Relaxed structures: Ba2LaRuO6

In Ba2LaRuO6, one Ba atom in 8 was replaced by Ti, Nb or W. All runs used one cell of 40 atoms, in which the atoms and the lattice relaxed.

Ti substituting for Ba in Ba2LaRuO6 (R-3), 1 in 8, spin-polarized, not the ground state, relaxed in r2SCAN:
{"group": "R3", "cell": {"a": 12.082, "c": 14.537}, "sites": [["Ba", "3a", 0, 0, 0.2539], ["Ba", "9b", 0.0007, 0.4946, 0.2537], ["Ba", "9b", 0.0036, 0.4991, 0.7497], ["La", "3a", 0, 0, 0.9948], ["La", "9b", 0.1628, 0.8229, 0.3362], ["O", "9b", 0.0217, 0.8652, 0.7461], ["O", "9b", 0.0451, 0.8948, 0.422], ["O", "9b", 0.0492, 0.38, 0.4331], ["O", "9b", 0.0561, 0.6811, 0.9041], ["O", "9b", 0.066, 0.1932, 0.924], ["O", "9b", 0.1189, 0.4385, 0.9125], ["O", "9b", 0.1404, 0.0418, 0.5847], ["O", "9b", 0.1998, 0.1225, 0.0836], ["Ru", "3a", 0, 0, 0.496], ["Ru", "9b", 0.007, 0.4933, 0.5023], ["Ti", "3a", 0, 0, 0.699]]}

Ti substituting for Ba in Ba2LaRuO6 (R-3), 1 in 8, spin-polarized, not the ground state, relaxed in PBEsol:
{"group": "R3", "cell": {"a": 11.985, "c": 14.38}, "sites": [["Ba", "3a", 0, 0, 0.2554], ["Ba", "9b", 0.0012, 0.4934, 0.2546], ["Ba", "9b", 0.0042, 0.4988, 0.7492], ["La", "3a", 0, 0, 0.9971], ["La", "9b", 0.1607, 0.8217, 0.336], ["O", "9b", 0.0237, 0.8644, 0.7482], ["O", "9b", 0.0448, 0.8936, 0.4209], ["O", "9b", 0.0501, 0.3814, 0.4317], ["O", "9b", 0.0551, 0.6837, 0.9025], ["O", "9b", 0.0636, 0.1926, 0.9254], ["O", "9b", 0.1185, 0.4391, 0.9111], ["O", "9b", 0.141, 0.0424, 0.5866], ["O", "9b", 0.1993, 0.1236, 0.0827], ["Ru", "3a", 0, 0, 0.4968], ["Ru", "9b", 0.0086, 0.4945, 0.5016], ["Ti", "3a", 0, 0, 0.6996]]}

Nb substituting for Ba in Ba2LaRuO6 (R-3), 1 in 8, spin-polarized, not the ground state, relaxed in r2SCAN:
{"group": "R3", "cell": {"a": 12.13, "c": 14.602}, "sites": [["Ba", "3a", 0, 0, 0.2527], ["Ba", "9b", 0.0062, 0.5004, 0.7485], ["Ba", "9b", 0.1649, 0.3375, 0.5854], ["La", "3a", 0, 0, 0.9963], ["La", "9b", 0.1634, 0.8286, 0.3344], ["Nb", "3a", 0, 0, 0.6964], ["O", "9b", 0.0194, 0.864, 0.7451], ["O", "9b", 0.0414, 0.8928, 0.4225], ["O", "9b", 0.0501, 0.3789, 0.4338], ["O", "9b", 0.0573, 0.6784, 0.9069], ["O", "9b", 0.0686, 0.1916, 0.9222], ["O", "9b", 0.1198, 0.4384, 0.9143], ["O", "9b", 0.138, 0.0366, 0.5866], ["O", "9b", 0.1985, 0.1198, 0.0842], ["Ru", "3a", 0, 0, 0.4943], ["Ru", "9b", 0.0055, 0.4928, 0.5029]]}

Nb substituting for Ba in Ba2LaRuO6 (R-3), 1 in 8, spin-polarized, not the ground state, relaxed in PBEsol:
{"group": "R3", "cell": {"a": 12.027, "c": 14.423}, "sites": [["Ba", "3a", 0, 0, 0.2556], ["Ba", "9b", 0.0057, 0.4996, 0.7481], ["Ba", "9b", 0.1623, 0.3365, 0.5867], ["La", "3a", 0, 0, 0.9986], ["La", "9b", 0.1608, 0.8264, 0.3346], ["Nb", "3a", 0, 0, 0.6967], ["O", "9b", 0.0218, 0.8633, 0.7478], ["O", "9b", 0.0422, 0.8919, 0.4204], ["O", "9b", 0.0509, 0.3815, 0.432], ["O", "9b", 0.0566, 0.6822, 0.9048], ["O", "9b", 0.0654, 0.1912, 0.9242], ["O", "9b", 0.119, 0.4387, 0.9121], ["O", "9b", 0.1393, 0.0375, 0.5886], ["O", "9b", 0.1986, 0.122, 0.0833], ["Ru", "3a", 0, 0, 0.4953], ["Ru", "9b", 0.0072, 0.494, 0.5022]]}

W substituting for Ba in Ba2LaRuO6 (R-3), 1 in 8, spin-polarized, not the ground state, relaxed in r2SCAN:
{"group": "R3", "cell": {"a": 12.167, "c": 14.634}, "sites": [["Ba", "3a", 0, 0, 0.2587], ["Ba", "9b", 0.006, 0.5008, 0.75], ["Ba", "9b", 0.1668, 0.3409, 0.5852], ["La", "3a", 0, 0, 0.9975], ["La", "9b", 0.0002, 0.5026, 0.0023], ["O", "9b", 0.018, 0.8732, 0.7382], ["O", "9b", 0.0398, 0.8893, 0.422], ["O", "9b", 0.0496, 0.378, 0.4363], ["O", "9b", 0.056, 0.676, 0.9077], ["O", "9b", 0.072, 0.191, 0.9215], ["O", "9b", 0.1204, 0.4382, 0.9166], ["O", "9b", 0.1402, 0.0332, 0.5862], ["O", "9b", 0.1988, 0.1192, 0.0846], ["Ru", "3a", 0, 0, 0.4942], ["Ru", "9b", 0.003, 0.4913, 0.5047], ["W", "3a", 0, 0, 0.6833]]}

W substituting for Ba in Ba2LaRuO6 (R-3), 1 in 8, spin-polarized, not the ground state, relaxed in PBEsol:
{"group": "R3", "cell": {"a": 12.062, "c": 14.413}, "sites": [["Ba", "3a", 0, 0, 0.2564], ["Ba", "9b", 0.0058, 0.4998, 0.7494], ["Ba", "9b", 0.1643, 0.3405, 0.5881], ["La", "3a", 0, 0, 0.9991], ["La", "9b", 0.0002, 0.5057, 0.003], ["O", "9b", 0.0211, 0.8724, 0.7406], ["O", "9b", 0.0411, 0.8907, 0.4202], ["O", "9b", 0.0505, 0.3809, 0.4341], ["O", "9b", 0.0561, 0.6811, 0.9058], ["O", "9b", 0.0677, 0.1908, 0.9243], ["O", "9b", 0.1191, 0.4383, 0.9145], ["O", "9b", 0.1433, 0.0352, 0.5867], ["O", "9b", 0.1967, 0.1198, 0.0848], ["Ru", "3a", 0, 0, 0.4957], ["Ru", "9b", 0.005, 0.4924, 0.504], ["W", "3a", 0, 0, 0.6825]]}
